Relaxed structures: Al2Cu

Films of Al2Cu with (110) faces were cut to different thicknesses. Each has the bulk's composition, and bare surfaces. The in-plane lattice was held at the bulk's, and all atoms relaxed.

The (110) surface of Al2Cu (Fm-3m), 4.1 Å film, relaxed in PBE:
6
Lattice="5.7835 0 0 0 4.0895 0 0 0 15.0447" pbc="T T F"
Cu 0 2.045 6.454
Al 1.457 0 6.553
Al 4.327 0 6.553
Al 1.435 2.045 8.492
Al 4.348 2.045 8.492
Cu 2.892 0 8.591

The (110) surface of Al2Cu (Fm-3m), 4.1 Å film, relaxed in r2SCAN:
6
Lattice="5.7346 0 0 0 4.055 0 0 0 15.0447" pbc="T T F"
Cu 0 2.027 6.49
Al 1.431 0 6.573
Al 4.303 0 6.573
Al 1.436 2.027 8.472
Al 4.299 2.027 8.472
Cu 2.867 0 8.555

The (110) surface of Al2Cu (Fm-3m), 8.2 Å film, relaxed in PBE:
12
Lattice="5.7835 0 0 0 4.0895 0 0 0 19.134" pbc="T T F"
Al 1.461 0 6.507
Al 4.322 0 6.507
Cu 0 2.045 6.486
Al 1.454 2.045 8.52
Al 4.329 2.045 8.52
Cu 2.892 0 8.571
Al 1.438 0 10.614
Al 4.346 0 10.614
Cu 0 2.045 10.563
Cu 2.892 0 12.648
Al 1.431 2.045 12.627
Al 4.353 2.045 12.627

The (110) surface of Al2Cu (Fm-3m), 8.2 Å film, relaxed in r2SCAN:
12
Lattice="5.7346 0 0 0 4.055 0 0 0 19.134" pbc="T T F"
Cu 0 2.027 6.547
Al 1.428 0 6.564
Al 4.307 0 6.564
Al 1.451 2.027 8.539
Al 4.284 2.027 8.539
Cu 2.867 0 8.573
Al 1.417 0 10.595
Al 4.318 0 10.595
Cu 0 2.027 10.561
Cu 2.867 0 12.587
Al 1.44 2.027 12.57
Al 4.295 2.027 12.57

The (110) surface of Al2Cu (Fm-3m), 12.3 Å film, relaxed in PBE:
18
Lattice="5.7835 0 0 0 4.0895 0 0 0 23.2233" pbc="T T F"
Al 1.458 0 6.496
Al 4.325 0 6.496
Cu 0 2.045 6.487
Cu 2.892 0 8.549
Al 1.44 2.045 8.52
Al 4.344 2.045 8.52
Al 1.447 0 10.584
Al 4.337 0 10.584
Cu 0 2.045 10.587
Cu 2.892 0 12.636
Al 1.445 2.045 12.639
Al 4.339 2.045 12.639
Al 1.452 0 14.703
Al 4.331 0 14.703
Cu 0 2.045 14.674
Cu 2.892 0 16.736
Al 1.434 2.045 16.727
Al 4.35 2.045 16.727

The (110) surface of Al2Cu (Fm-3m), 12.3 Å film, relaxed in r2SCAN:
18
Lattice="5.7346 0 0 0 4.055 0 0 0 23.2233" pbc="T T F"
Al 1.435 0 6.556
Al 4.299 0 6.556
Cu 0 2.027 6.555
Cu 2.867 0 8.572
Al 1.432 2.027 8.556
Al 4.303 2.027 8.556
Al 1.432 0 10.595
Al 4.303 0 10.595
Cu 0 2.027 10.6
Cu 2.867 0 12.623
Al 1.435 2.027 12.628
Al 4.299 2.027 12.628
Al 1.435 0 14.668
Al 4.299 0 14.668
Cu 0 2.027 14.651
Cu 2.867 0 16.668
Al 1.432 2.027 16.667
Al 4.303 2.027 16.667

The (110) surface of Al2Cu (Fm-3m), 16.4 Å film, relaxed in PBE:
24
Lattice="5.7835 0 0 0 4.0895 0 0 0 27.3127" pbc="T T F"
Al 1.457 0 6.491
Al 4.326 0 6.491
Cu 0 2.045 6.482
Cu 2.892 0 8.547
Al 1.446 2.045 8.511
Al 4.338 2.045 8.511
Al 1.441 0 10.579
Al 4.343 0 10.579
Cu 0 2.045 10.575
Cu 2.892 0 12.621
Al 1.441 2.045 12.633
Al 4.342 2.045 12.633
Al 1.451 0 14.679
Al 4.333 0 14.679
Cu 0 2.045 14.692
Cu 2.892 0 16.738
Al 1.451 2.045 16.734
Al 4.333 2.045 16.734
Al 1.446 0 18.802
Al 4.338 0 18.802
Cu 0 2.045 18.766
Cu 2.892 0 20.831
Al 1.435 2.045 20.822
Al 4.349 2.045 20.822

The (110) surface of Al2Cu (Fm-3m), 16.4 Å film, relaxed in r2SCAN:
24
Lattice="5.7346 0 0 0 4.055 0 0 0 27.3127" pbc="T T F"
Al 1.433 0 6.572
Al 4.302 0 6.572
Cu 0 2.027 6.57
Cu 2.867 0 8.59
Al 1.437 2.027 8.568
Al 4.297 2.027 8.568
Al 1.426 0 10.609
Al 4.309 0 10.609
Cu 0 2.027 10.607
Cu 2.867 0 12.628
Al 1.431 2.027 12.644
Al 4.304 2.027 12.644
Al 1.437 0 14.669
Al 4.298 0 14.669
Cu 0 2.027 14.684
Cu 2.867 0 16.706
Al 1.441 2.027 16.703
Al 4.293 2.027 16.703
Al 1.43 0 18.745
Al 4.305 0 18.745
Cu 0 2.027 18.723
Cu 2.867 0 20.742
Al 1.435 2.027 20.74
Al 4.3 2.027 20.74
